Orthorhombic Ta4IrCu3 from first principles

This crystal was derived from Hf4IrZn3 (Pmmm) by replacing Hf by Ta, then replacing Zn by Cu.

Method
The geometry is from r2SCAN (500 eV cutoff) under symmetry constraints. Values from the hybrid HSE06, PBEsol and the machine-learned potential SevenNet-0 follow a separate relaxation.

Computing times, on virtual CPUs of a shared AMD EPYC server
Method | k-points | One run
r2SCAN | 9×9×5 | 72 s on 1 CPU
PBEsol | 9×9×5 | 58 s on 1 CPU
r2SCAN+rVV10 | 9×9×5 | 58 s on 1 CPU
HSE06 | 7×7×4 | 2.3 min on 4 CPUs
SevenNet-0 | n/a | under 1 s on 1 CPU
One run is the wall time to compute the 8-atom cell from scratch, at fixed geometry with those k-points, plus any analysis of its bands, orbitals and charges, which differs between methods.

HSE06 tends to make a metal's bands too wide and its moments too large, so a GGA is often nearer to measurement. The density of states is a broadened average over interpolated bands, and can be 20% or more from the value at the Fermi level itself.

Properties
Property | Method and value
Formation energy (eV/atom) | r2SCAN gives −0.085, HSE06 gives −0.055, PBEsol gives −0.081, SevenNet-0 gives −0.017
Volume per atom (Å³) | r2SCAN gives 15.04, HSE06 gives 15.14, PBEsol gives 14.81, SevenNet-0 gives 15.31
Bulk modulus (GPa) | PBEsol gives 219
Density of states at E_F (states/eV per atom) | r2SCAN gives 0.74, HSE06 gives 0.62, PBEsol gives 0.73
Shear modulus (GPa) | PBEsol gives 66
Debye temperature from elasticity (K) | PBEsol gives 282
Highest phonon at Γ (cm⁻¹) | PBEsol gives 213, SevenNet-0 gives 229

It has no band gap in r2SCAN, and the states at the Fermi level are mainly Ta d. It has none in HSE06 either.

Stability
At 0 K, PBEsol finds no imaginary vibration at the zone centre, though SevenNet-0 finds it unstable, with imaginary vibration at the zone centre (down to 25i cm⁻¹).

Structure
The crystal is orthorhombic, Pmmm (No. 47), with a = 3.844 Å, b = 3.966 Å, c = 7.891 Å. Its sites are Cu 1h (1/2, 1/2, 1/2), 2s (1/2, 0, 0.250); Ta 1a (0, 0, 0), 1c (0, 0, 1/2), 2r (0, 1/2, 0.253); Ir 1f (1/2, 1/2, 0).